Relaxed structures: BiB3O6

One point defect at a time was put into BiB3O6: O vacancy (site 1 of 3); O vacancy (site 2 of 3); F interstitial. The perfect cell has 30 atoms. Its lattice was held, and the atoms relaxed.

BiB3O6 (C2), relaxed in PBE:
{"group": "C2", "cell": {"a": 6.884, "b": 5.579, "c": 6.697, "beta": 105.07}, "sites": [["B", "2b", 0, 0.7265, 0.5], ["B", "4c", 0.2484, 0.0567, 0.6936], ["Bi", "2a", 0, 0.9588, 0], ["O", "4c", 0.0946, 0.8852, 0.6811], ["O", "4c", 0.1552, 0.5742, 0.4566], ["O", "4c", 0.2171, 0.6837, 0.1235]]}

A neutral O vacancy (site 1 of 3) in BiB3O6 (C2), 30-atom cell, relaxed in PBE:
29
Lattice="-6.6967 0 0.0072 1.797 0 6.6452 -0.8985 8.3685 -3.3226" pbc="T T T"
O -5.09 7.849 -2.474
O -3.558 6.04 -2.279
O -1.26 6.707 -1.774
B -2.414 5.959 -1.599
O -6.265 3.811 -1.452
O -3.903 3.309 -1.124
O -2.263 4.985 -0.591
B -3.348 4.098 -0.028
Bi 0.014 5.29 0.06
O -4.363 5.001 0.657
O -2.838 3.184 0.96
O -0.472 3.653 1.396
B -1.66 2.952 1.566
B -4.2 5.929 1.726
B -4.005 0.438 1.903
O -5.234 1.069 1.994
O -5.376 6.626 1.957
O -3.078 6.024 2.449
O -1.533 1.885 2.464
O -1.435 7.742 2.629
B -2.645 1.118 3.143
Bi 0.847 2.578 3.353
B -2.396 6.908 3.4
Bi -5.726 8.187 3.39
O -3.519 2.138 3.923
O -1.985 0.239 4.161
O 0.309 1.058 4.718
B -0.815 0.27 4.88
B -3.295 3.121 4.918

A neutral O vacancy (site 2 of 3) in BiB3O6 (C2), 30-atom cell, relaxed in PBE:
29
Lattice="-6.6967 0 0.0072 1.797 0 6.6452 -0.8985 8.3685 -3.3226" pbc="T T T"
O -5.377 7.869 -2.598
O -3.758 6.093 -2.189
O -1.397 6.652 -1.827
B -2.561 5.951 -1.579
O -3.964 3.212 -0.929
O -2.363 4.982 -0.573
Bi -6.71 5.28 -0.051
B -3.381 4.086 0.075
O -4.419 4.968 0.727
O -2.797 3.255 1.124
O -0.359 3.504 1.129
B -1.554 2.98 1.577
B -4.253 5.934 1.743
B -4.227 0.382 1.766
O -5.436 6.616 1.966
O -3.042 0.38 2.371
O -3.077 6.104 2.378
O -1.343 2.026 2.594
O -1.446 7.814 2.795
Bi -5.565 2.215 2.971
B -2.383 1.262 3.338
Bi 0.815 8.159 3.329
B -2.504 6.93 3.412
O -3.398 2.2 3.926
O -1.844 0.44 4.388
O 0.577 0.791 4.608
B -3.269 3.194 4.935
B -0.649 0.28 4.969
O -4.379 3.994 5.01

A neutral F interstitial in BiB3O6 (C2), 30-atom cell, spin-polarized, relaxed in PBE:
31
Lattice="-6.6967 0 0.0072 1.797 0 6.6452 -0.8985 8.3685 -3.3226" pbc="T T T"
O -5.328 7.702 -2.703
O -3.673 6.004 -2.32
O -1.404 6.727 -1.72
B -2.536 5.936 -1.606
O -6.258 3.928 -1.523
O -3.966 3.2 -1.011
O -2.35 4.942 -0.626
F -5.501 7.541 -0.317
B -3.378 4.054 0.002
Bi -0.016 5.387 0.018
O -4.431 4.907 0.654
O -2.78 3.224 1.037
O -0.416 3.754 1.41
B -1.606 3.118 1.68
B -4.249 5.795 1.733
O -5.4 1.068 1.804
B -4.316 0.092 1.884
O -5.458 6.326 2.14
O -3.002 0.592 2.175
O -3.029 6.003 2.26
O -1.442 7.743 2.674
O -1.437 2.238 2.768
B -2.472 1.316 3.32
Bi 0.875 2.552 3.272
B -2.485 6.858 3.31
Bi -5.766 8.092 3.354
O -3.537 2.145 3.982
O -1.903 0.407 4.3
O 0.404 1.102 4.806
B -0.732 0.338 4.993
B -3.336 3.143 4.966
